Relaxed structures: Fe2GeSi

In Fe2GeSi, one Si atom in 9 (site 1 of 3) was replaced by Ga, As or Sn. All runs used one cell of 36 atoms, in which the atoms and the lattice relaxed.

Ga substituting for Si (site 1 of 3) in Fe2GeSi (P-6m2), 1 in 9, spin-polarized, relaxed in PBEsol:
{"group": "R32", "cell": {"a": 8.429, "c": 23.238}, "sites": [["Fe", "18f", 0.0003, 0.1699, 0.5844], ["Fe", "18f", 0.0009, 0.1676, 0.9154], ["Fe", "18f", 0.0011, 0.1682, 0.7514], ["Ga", "3b", 0, 0, 0.5], ["Ge", "3a", 0, 0, 0], ["Ge", "6c", 0, 0, 0.3326], ["Ge", "18f", 0.0003, 0.6679, 0.418], ["Si", "6c", 0, 0, 0.1667], ["Si", "9d", 0, 0.3313, 0], ["Si", "9e", 0, 0.3337, 0.5]]}

As substituting for Si (site 1 of 3) in Fe2GeSi (P-6m2), 1 in 9, spin-polarized, relaxed in PBEsol:
{"group": "R32", "cell": {"a": 8.447, "c": 23.056}, "sites": [["As", "3a", 0, 0, 0], ["Fe", "18f", 0.0003, 0.1677, 0.5843], ["Fe", "18f", 0.0004, 0.1695, 0.9176], ["Fe", "18f", 0.0007, 0.1673, 0.749], ["Ge", "3b", 0, 0, 0.5], ["Ge", "6c", 0, 0, 0.1662], ["Ge", "18f", 0.0002, 0.6655, 0.0831], ["Si", "6c", 0, 0, 0.3335], ["Si", "9d", 0, 0.3421, 0], ["Si", "9e", 0, 0.3335, 0.5]]}

Sn substituting for Si (site 1 of 3) in Fe2GeSi (P-6m2), 1 in 9, spin-polarized, relaxed in PBEsol:
{"group": "R32", "cell": {"a": 8.451, "c": 23.431}, "sites": [["Fe", "18f", 0.0004, 0.1744, 0.0866], ["Fe", "18f", 0.0031, 0.1675, 0.4155], ["Fe", "18f", 0.0032, 0.1681, 0.2514], ["Ge", "3b", 0, 0, 0.5], ["Ge", "6c", 0, 0, 0.1673], ["Ge", "18f", 0.0005, 0.669, 0.9162], ["Si", "6c", 0, 0, 0.3333], ["Si", "9d", 0, 0.3414, 0], ["Si", "9e", 0, 0.3288, 0.5], ["Sn", "3a", 0, 0, 0]]}
